Relaxed structures: HfSnS4

The amount of Al in HfSnS4 was varied, by putting it in place of one Hf atom in cells of 54 and 24 atoms. In each cell the atoms and the lattice relaxed.

Al substituting for Hf in HfSnS4 (P-3m1), 25% Al, relaxed in PBE+D3(BJ):
{"group": "P-3m1", "cell": {"a": 7.25, "c": 11.331}, "sites": [["Al", "1b", 0, 0, 0.5], ["Hf", "3f", 0, 0.5, 0.5], ["S", "2d", "1/3", "2/3", 0.3719], ["S", "2d", "1/3", "2/3", 0.868], ["S", "6i", 0.1612, 0.3224, 0.6223], ["S", "6i", 0.1666, 0.3332, 0.1316], ["Sn", "1a", 0, 0, 0], ["Sn", "3e", 0, 0.5, 0]]}
